Computed properties of Ba3SrBi4O10 (Pmc21)

This crystal was built from Sr2Bi2O5 (Pnma) by replacing 75% of the Sr by Ba in an ordered pattern.

r2SCAN: meta-GGA DFT (VASP), gave the structure
HSE06: hybrid DFT (VASP), at the r2SCAN geometry
PBEsol: plane-wave DFT (VASP), relaxed for itself

Computing times, on virtual CPUs of a shared Intel Xeon server
Method | k-points | One run
r2SCAN (VASP) | 2×3×3 | not given
r2SCAN (GPAW) | 2×3×3 | 31 min on 16 CPUs
PBEsol (VASP) | 2×3×3 | not given
HSE06 (VASP) | 1×2×2 | not given
One run is the wall time to compute the 36-atom cell from scratch, at fixed geometry with those k-points, plus any analysis of its bands, orbitals and charges, which differs between methods.

Spin-orbit coupling is left out of the properties listed below, though the crystal holds Bi.

data_Ba3SrBi4O10
_symmetry_space_group_name_H-M 'Pmc21'
_symmetry_Int_Tables_number 26
_cell_length_a 6.39
_cell_length_b 8.017
_cell_length_c 14.789
_cell_angle_alpha 90
_cell_angle_beta 90
_cell_angle_gamma 90
loop_
_atom_site_label
_atom_site_fract_x
_atom_site_fract_y
_atom_site_fract_z
O1 0 0.3767 0.2662
O2 0.5 0.1212 0.7381
O3 0.2611 0.1072 0.0903
O4 0.2334 0.6177 0.4108
O5 0.2622 0.6447 0.0941
O6 0.228 0.1287 0.407
Sr1 0 0.125 0.5532
Ba1 0.5 0.3698 0.4402
Ba2 0 0.3774 0.0692
Ba3 0.5 0.123 0.9326
Bi1 0 0.123 0.3099
Bi2 0.5 0.6316 0.1876
Bi3 0 0.6271 0.3157
Bi4 0.5 0.1231 0.1829

Band gap (eV): r2SCAN gives 2.66, HSE06 gives 3.28, PBEsol gives 2.23
Formation energy (eV/atom): r2SCAN gives −2.131, PBEsol gives −2.013
Volume per atom (Å³): r2SCAN gives 21.05, PBEsol gives 20.46
Harmonic-mean electron mass (m_e): r2SCAN gives 0.562, PBEsol gives 0.564

In r2SCAN the gap is direct; the valence edge is mainly O p; the conduction edge is mainly Bi p and O p.

Its r2SCAN energy of mixing from Sr2Bi2O5 and Ba2Bi2O5 in the Pnma structure is +4 meV/atom.